Relaxed structures: LiCuIn2Te4

One point defect at a time was put into strained LiCuIn2Te4: Li vacancy; In-on-Li antisite; Li-on-Cu antisite. The perfect cell has 32 atoms. Its lattice was held, and the atoms relaxed.

LiCuIn2Te4 (I-4), under +2% of biaxial strain in the (001) plane, relaxed in PBEsol:
{"group": "I-4", "cell": {"a": 6.379, "c": 12.307}, "sites": [["Cu", "2c", 0, 0.5, 0.25], ["In", "2b", 0, 0, 0.5], ["In", "2d", 0, 0.5, 0.75], ["Li", "2a", 0, 0, 0], ["Te", "8g", 0.2275, 0.7387, 0.1296]]}

A neutral Li vacancy in LiCuIn2Te4 (I-4), under +2% of biaxial strain in the (001) plane, 32-atom cell, relaxed in PBEsol:
{"group": "I-4", "cell": {"a": 9.021, "c": 24.614}, "sites": [["Cu", "8g", 0.2411, 0.7522, 0.8776], ["In", "4e", 0, 0, 0.252], ["In", "4f", 0, 0.5, 0.5028], ["In", "8g", 0.2437, 0.2482, 0.8775], ["Li", "2b", 0, 0, 0.5], ["Li", "2c", 0, 0.5, 0.25], ["Li", "2d", 0, 0.5, 0.75], ["Te", "8g", 0.0162, 0.771, 0.941], ["Te", "8g", 0.0175, 0.2533, 0.185], ["Te", "8g", 0.0175, 0.7526, 0.435], ["Te", "8g", 0.0179, 0.2575, 0.6829]]}

A neutral In-on-Li antisite in LiCuIn2Te4 (I-4), under +2% of biaxial strain in the (001) plane, 32-atom cell, relaxed in PBEsol:
{"group": "I-4", "cell": {"a": 9.021, "c": 24.614}, "sites": [["Cu", "8g", 0.2452, 0.7497, 0.375], ["In", "2a", 0, 0, 0], ["In", "4e", 0, 0, 0.249], ["In", "4f", 0, 0.5, 0.0039], ["In", "8g", 0.2412, 0.2484, 0.3698], ["Li", "2b", 0, 0, 0.5], ["Li", "2c", 0, 0.5, 0.25], ["Li", "2d", 0, 0.5, 0.75], ["Te", "8g", 0.0158, 0.7409, 0.9308], ["Te", "8g", 0.0179, 0.7598, 0.4355], ["Te", "8g", 0.0231, 0.2574, 0.186], ["Te", "8g", 0.0246, 0.2557, 0.6871]]}

A neutral Li-on-Cu antisite in LiCuIn2Te4 (I-4), under +2% of biaxial strain in the (001) plane, 32-atom cell, relaxed in PBEsol:
{"group": "I-4", "cell": {"a": 9.021, "c": 24.614}, "sites": [["Cu", "2a", 0, 0, 0], ["Cu", "2b", 0, 0, 0.5], ["Cu", "2c", 0, 0.5, 0.25], ["In", "4e", 0, 0, 0.2501], ["In", "4f", 0, 0.5, 0.502], ["In", "8g", 0.2464, 0.2533, 0.1241], ["Li", "2d", 0, 0.5, 0.75], ["Li", "8g", 0.2482, 0.2517, 0.3759], ["Te", "8g", 0.0047, 0.7435, 0.6864], ["Te", "8g", 0.005, 0.2316, 0.9391], ["Te", "8g", 0.0066, 0.2355, 0.4412], ["Te", "8g", 0.0068, 0.7331, 0.19]]}
